Trigonal PdAu3Ag from first principles

PdAu3Ag was built from PdAu3In (P3m1; itself made from Au3In2 by substitution) by replacing In by Ag.

We optimised the atoms and lattice with plane-wave r2SCAN in VASP, keeping the symmetry. For comparison we relaxed it with PBE (GPAW) and the machine-learned potential PET-OMat-S.

Computing times, on virtual CPUs of a shared server
Method | k-points | One run
r2SCAN (VASP) | 9×9×6 | not given
PBE (GPAW) | 9×9×6 | 1.9 min on 2 CPUs
PET-OMat-S | n/a | under 1 s on 1 CPU
One run is the wall time to compute the 5-atom cell from scratch, at fixed geometry with those k-points, plus any analysis of its bands, orbitals and charges, which differs between methods.

A machine-learned potential finds that this structure, once disturbed, distorts and gains at least 180 meV per atom. The density of states is a broadened average over interpolated bands, and can be 20% or more from the value at the Fermi level itself.

The crystal is trigonal (P3m1). Its primitive cell in extended XYZ format, in Å:
5
Lattice="4.4736 0 0 -2.2368 3.8742 0 0 0 5.5421" pbc="T T T"
Pd 2.237 1.291 3.651
Ag 0 0 1.969
Au 0 0 4.636
Au 2.237 1.291 0.926
Au 0 2.583 5.444

Method | Formation energy (eV/atom) | Volume per atom (Å³) | Density of states at E_F (states/eV per atom)
r2SCAN | 0.099 | 19.21 | 0.30
PBE | 0.115 | 19.92 | 0.33
PET-OMat-S | 0.090 | 19.71 | n/a

It has no band gap in r2SCAN.

At 0 K, PET-OMat-S finds almost no stiffness against one strain. In r2SCAN it is unstable against its elements.